Relaxed structures: PtSi

Films of PtSi with (010) faces were cut to different thicknesses. Each has the bulk's composition, and bare surfaces. The in-plane lattice was held at the bulk's, and all atoms relaxed.

The (010) surface of PtSi (Pnma), 10.8 Å film, relaxed in PBEsol (VASP):
24
Lattice="5.913 0 0 0 5.5848 0 0 0 22.0193" pbc="T T F"
Si 5.525 1.782 6.516
Si 3.344 4.574 6.516
Pt 1.8 2.732 6.709
Pt 1.156 5.524 6.709
Si 2.472 1.019 8.301
Pt 4.141 2.78 8.316
Si 0.484 3.812 8.301
Pt 4.728 5.573 8.316
Pt 1.144 0.004 10.125
Si 5.422 1.789 10.096
Pt 1.812 2.797 10.125
Si 3.447 4.582 10.096
Si 2.466 1.003 11.923
Pt 4.101 2.788 11.895
Si 0.491 3.796 11.923
Pt 4.769 5.581 11.895
Pt 1.185 0.012 13.703
Si 5.429 1.773 13.718
Pt 1.772 2.804 13.703
Si 3.441 4.565 13.718
Pt 4.757 0.061 15.31
Pt 4.113 2.853 15.31
Si 2.569 1.011 15.503
Si 0.388 3.803 15.503
